Crystal record: Sn6SiS2O6 (R3m)

This crystal was built from Sn6SiO8 (F-43m) by replacing 25% of the O by S in an ordered pattern.

How was it computed?
We optimised the atoms and lattice with plane-wave r2SCAN+rVV10 in our DFT code, keeping the symmetry. We then ran the hybrid HSE06 (our DFT code) on the result.

Computing times, on virtual CPUs of a shared AMD EPYC server
Method | k-points | One run
r2SCAN+rVV10 (our DFT code) | 6×6×6 | 92 s on 2 CPUs
HSE06 (our DFT code) | 3×3×3 | 52 s on 2 CPUs
HSE03 (VASP) | 3×3×3 | not given
One run is the wall time to compute the 15-atom cell from scratch, at fixed geometry with those k-points, plus any analysis of its bands, orbitals and charges, which differs between methods.

A machine-learned potential finds that this structure, once disturbed, distorts and gains at least 12 meV per atom. The formation energy's elemental references include the S8 molecule.

Where are the atoms?
The crystal is trigonal (R3m). Its primitive cell in POSCAR format:
Sn6SiS2O6
1.0
0.4405 5.6024 5.6024
5.6024 0.4405 5.6024
5.6024 5.6024 0.4405
S O Si Sn
2 6 1 6
Direct
0.1605 0.1605 0.1605
0.8642 0.8642 0.8642
0.5364 0.1675 0.1675
0.1675 0.1675 0.5364
0.1675 0.5364 0.1675
0.2984 0.8956 0.8956
0.8956 0.8956 0.2984
0.8956 0.2984 0.8956
0.265 0.265 0.265
0.7329 0.238 0.238
0.7561 0.278 0.7561
0.278 0.7561 0.7561
0.238 0.7329 0.238
0.7561 0.7561 0.278
0.238 0.238 0.7329

What does the calculation predict?
Band gap (eV): r2SCAN+rVV10 gives 1.82, HSE06 gives 2.29
Formation energy (eV/atom): r2SCAN+rVV10 gives −1.401
Volume per atom (Å³): r2SCAN+rVV10 gives 20.69
Harmonic-mean electron mass (m_e): r2SCAN+rVV10 gives 0.486

In r2SCAN+rVV10 the gap is indirect; the valence edge is mainly Sn s, S p and O p; the conduction edge is mainly Sn p.

What is known of its stability?
At 0 K, r2SCAN+rVV10 finds it unstable, with imaginary vibration at the zone centre (down to 97i cm⁻¹).